Relaxed structures: Ge5Si7

One point defect at a time was put into Ge5Si7: Si vacancy (site 3 of 5); Ge vacancy (site 2 of 3); Ge interstitial. The perfect cell has 48 atoms. Its lattice was held, and the atoms relaxed.

A neutral Si vacancy (site 3 of 5) in Ge5Si7 (P2), 48-atom cell, relaxed in r2SCAN:
{"group": "C2", "cell": {"a": 17.487, "b": 11.06, "c": 11.73, "beta": 116.56}, "sites": [["Ge", "4c", 0.0027, 0.6262, 0.6698], ["Ge", "4c", 0.0038, 0.1241, 0.667], ["Ge", "4c", 0.1087, 0.0287, 0.0515], ["Ge", "4c", 0.1175, 0.3566, 0.2392], ["Ge", "4c", 0.1211, 0.8869, 0.2355], ["Ge", "4c", 0.1227, 0.4969, 0.0797], ["Ge", "4c", 0.1234, 0.495, 0.4124], ["Ge", "4c", 0.1268, 0.0026, 0.4181], ["Ge", "4c", 0.2493, 0.6265, 0.8366], ["Ge", "4c", 0.2494, 0.1252, 0.8325], ["Si", "2a", 0, 0.6282, 0], ["Si", "2b", 0, 0.2556, 0.5], ["Si", "2b", 0, 0.7521, 0.5], ["Si", "4c", 0.0012, 0.753, 0.8365], ["Si", "4c", 0.014, 0.228, 0.8532], ["Si", "4c", 0.1228, 0.8789, 0.9118], ["Si", "4c", 0.1258, 0.3745, 0.5846], ["Si", "4c", 0.1259, 0.495, 0.7511], ["Si", "4c", 0.1262, 0.9937, 0.7449], ["Si", "4c", 0.1264, 0.3705, 0.9155], ["Si", "4c", 0.1267, 0.8714, 0.5814], ["Si", "4c", 0.2464, 0.756, 0.9996], ["Si", "4c", 0.247, 0.628, 0.4933], ["Si", "4c", 0.2481, 0.7554, 0.3296], ["Si", "4c", 0.2489, 0.7447, 0.664]]}

A neutral Si vacancy (site 3 of 5) in Ge5Si7 (P2), 48-atom cell, relaxed in PBEsol:
{"group": "C2", "cell": {"a": 17.464, "b": 11.045, "c": 11.719, "beta": 116.56}, "sites": [["Ge", "4c", 0.0034, 0.6262, 0.6705], ["Ge", "4c", 0.0035, 0.1247, 0.6678], ["Ge", "4c", 0.1033, 0.0338, 0.0487], ["Ge", "4c", 0.1171, 0.3552, 0.2385], ["Ge", "4c", 0.121, 0.8881, 0.2344], ["Ge", "4c", 0.1228, 0.4966, 0.0797], ["Ge", "4c", 0.1229, 0.4944, 0.4112], ["Ge", "4c", 0.1272, 0.0027, 0.4185], ["Ge", "4c", 0.249, 0.1252, 0.8326], ["Ge", "4c", 0.2495, 0.1257, 0.162], ["Si", "2a", 0, 0.6284, 0], ["Si", "2b", 0, 0.2558, 0.5], ["Si", "2b", 0, 0.7521, 0.5], ["Si", "4c", 0.0014, 0.7535, 0.8368], ["Si", "4c", 0.0133, 0.2242, 0.8576], ["Si", "4c", 0.1225, 0.8807, 0.9134], ["Si", "4c", 0.1252, 0.3689, 0.9151], ["Si", "4c", 0.1258, 0.9934, 0.7451], ["Si", "4c", 0.126, 0.3745, 0.5846], ["Si", "4c", 0.1264, 0.494, 0.752], ["Si", "4c", 0.1267, 0.8711, 0.5816], ["Si", "4c", 0.2464, 0.7567, 0.9997], ["Si", "4c", 0.2464, 0.6282, 0.4924], ["Si", "4c", 0.2477, 0.7557, 0.329], ["Si", "4c", 0.2487, 0.7439, 0.664]]}

A neutral Ge vacancy (site 2 of 3) in Ge5Si7 (P2), 48-atom cell, relaxed in r2SCAN:
{"group": "C2", "cell": {"a": 17.487, "b": 11.06, "c": 11.73, "beta": 116.56}, "sites": [["Ge", "2b", 0, 0.2466, 0.5], ["Ge", "4c", 0.0013, 0.3776, 0.6692], ["Ge", "4c", 0.003, 0.8587, 0.6544], ["Ge", "4c", 0.1229, 0.5009, 0.0831], ["Ge", "4c", 0.1231, 0.0015, 0.0828], ["Ge", "4c", 0.1239, 0.9956, 0.4182], ["Ge", "4c", 0.1255, 0.5069, 0.4197], ["Ge", "4c", 0.2474, 0.3779, 0.8281], ["Ge", "4c", 0.2487, 0.2467, 0.9982], ["Ge", "4c", 0.2491, 0.8755, 0.8306], ["Si", "2a", 0, 0.3705, 0], ["Si", "2a", 0, 0.872, 0], ["Si", "4c", 0.0002, 0.2492, 0.1663], ["Si", "4c", 0.0004, 0.7502, 0.8325], ["Si", "4c", 0.1218, 0.1223, 0.9117], ["Si", "4c", 0.1225, 0.6346, 0.5846], ["Si", "4c", 0.1226, 0.9987, 0.7467], ["Si", "4c", 0.123, 0.6255, 0.9159], ["Si", "4c", 0.1236, 0.5087, 0.7481], ["Si", "4c", 0.1244, 0.126, 0.2518], ["Si", "4c", 0.1247, 0.6299, 0.2498], ["Si", "4c", 0.1268, 0.1231, 0.5861], ["Si", "4c", 0.2491, 0.2496, 0.6642], ["Si", "4c", 0.2494, 0.3733, 0.5005], ["Si", "4c", 0.2496, 0.7497, 0.664]]}

A neutral Ge vacancy (site 2 of 3) in Ge5Si7 (P2), 48-atom cell, relaxed in PBEsol:
{"group": "C2", "cell": {"a": 17.464, "b": 11.045, "c": 11.719, "beta": 116.56}, "sites": [["Ge", "2b", 0, 0.2465, 0.5], ["Ge", "4c", 0.0009, 0.8507, 0.6446], ["Ge", "4c", 0.0014, 0.3789, 0.6692], ["Ge", "4c", 0.123, 0.5005, 0.0827], ["Ge", "4c", 0.1231, 0.0017, 0.0827], ["Ge", "4c", 0.1235, 0.9943, 0.4175], ["Ge", "4c", 0.1254, 0.5089, 0.4207], ["Ge", "4c", 0.2462, 0.3795, 0.8262], ["Ge", "4c", 0.2475, 0.2463, 0.9958], ["Ge", "4c", 0.2488, 0.8742, 0.8304], ["Si", "2a", 0, 0.3696, 0], ["Si", "2a", 0, 0.8717, 0], ["Si", "4c", 0.0003, 0.7506, 0.8315], ["Si", "4c", 0.0009, 0.2491, 0.1673], ["Si", "4c", 0.1153, 0.6435, 0.5773], ["Si", "4c", 0.1204, 0.1205, 0.909], ["Si", "4c", 0.1206, 0.9951, 0.7438], ["Si", "4c", 0.1228, 0.5127, 0.7445], ["Si", "4c", 0.1231, 0.6259, 0.9155], ["Si", "4c", 0.1247, 0.63, 0.2493], ["Si", "4c", 0.1253, 0.126, 0.2527], ["Si", "4c", 0.1268, 0.122, 0.586], ["Si", "4c", 0.2481, 0.749, 0.6623], ["Si", "4c", 0.2488, 0.3737, 0.5001], ["Si", "4c", 0.2489, 0.2496, 0.664]]}

A neutral Ge interstitial in Ge5Si7 (P2), 48-atom cell, relaxed in r2SCAN:
{"group": "C2", "cell": {"a": 17.487, "b": 11.06, "c": 11.73, "beta": 116.56}, "sites": [["Ge", "2a", 0, 0.2618, 0], ["Ge", "2a", 0, 0.5063, 0], ["Ge", "2a", 0, 0.9918, 0], ["Ge", "4c", 0.0015, 0.6284, 0.1741], ["Ge", "4c", 0.0017, 0.1175, 0.1804], ["Ge", "4c", 0.1221, 0.2517, 0.5812], ["Ge", "4c", 0.1245, 0.7473, 0.5835], ["Ge", "4c", 0.1275, 0.7517, 0.9172], ["Ge", "4c", 0.1293, 0.254, 0.9164], ["Ge", "4c", 0.2473, 0.1225, 0.3303], ["Ge", "4c", 0.2493, 0.6273, 0.3319], ["Ge", "4c", 0.25, 0.4948, 0.4985], ["Si", "2b", 0, 0.1207, 0.5], ["Si", "2b", 0, 0.6207, 0.5], ["Si", "4c", 0.0001, 0.4991, 0.3358], ["Si", "4c", 0.0012, 0.9893, 0.3448], ["Si", "4c", 0.1221, 0.3754, 0.4137], ["Si", "4c", 0.1246, 0.8756, 0.7478], ["Si", "4c", 0.1249, 0.8709, 0.4173], ["Si", "4c", 0.1251, 0.3806, 0.748], ["Si", "4c", 0.1257, 0.7539, 0.2511], ["Si", "4c", 0.1258, 0.2545, 0.2524], ["Si", "4c", 0.128, 0.8727, 0.0867], ["Si", "4c", 0.1347, 0.3823, 0.0934], ["Si", "4c", 0.2436, 0.0056, 0.8309], ["Si", "4c", 0.2491, 0.9982, 0.1651], ["Si", "4c", 0.2499, 0.6213, 0.9977]]}

A neutral Ge interstitial in Ge5Si7 (P2), 48-atom cell, relaxed in PBEsol:
{"group": "C2", "cell": {"a": 17.464, "b": 11.045, "c": 11.719, "beta": 116.56}, "sites": [["Ge", "2a", 0, 0.2529, 0], ["Ge", "2a", 0, 0.5052, 0], ["Ge", "2a", 0, 0.9918, 0], ["Ge", "4c", 0.0014, 0.1166, 0.1826], ["Ge", "4c", 0.0016, 0.6284, 0.1739], ["Ge", "4c", 0.1224, 0.2522, 0.5815], ["Ge", "4c", 0.1243, 0.7475, 0.5835], ["Ge", "4c", 0.1275, 0.752, 0.9174], ["Ge", "4c", 0.1298, 0.254, 0.9167], ["Ge", "4c", 0.2472, 0.1226, 0.3295], ["Ge", "4c", 0.2487, 0.628, 0.3318], ["Ge", "4c", 0.2498, 0.4955, 0.4985], ["Si", "2b", 0, 0.122, 0.5], ["Si", "2b", 0, 0.6205, 0.5], ["Si", "4c", 0.0002, 0.4997, 0.3357], ["Si", "4c", 0.0015, 0.9886, 0.3468], ["Si", "4c", 0.1219, 0.3758, 0.4136], ["Si", "4c", 0.1247, 0.3811, 0.7478], ["Si", "4c", 0.125, 0.8759, 0.7483], ["Si", "4c", 0.1253, 0.7547, 0.2507], ["Si", "4c", 0.1254, 0.871, 0.4175], ["Si", "4c", 0.1259, 0.2548, 0.2526], ["Si", "4c", 0.1283, 0.8731, 0.0869], ["Si", "4c", 0.134, 0.3829, 0.0921], ["Si", "4c", 0.2438, 0.0059, 0.8305], ["Si", "4c", 0.2494, 0.9981, 0.1647], ["Si", "4c", 0.2495, 0.6208, 0.9976]]}
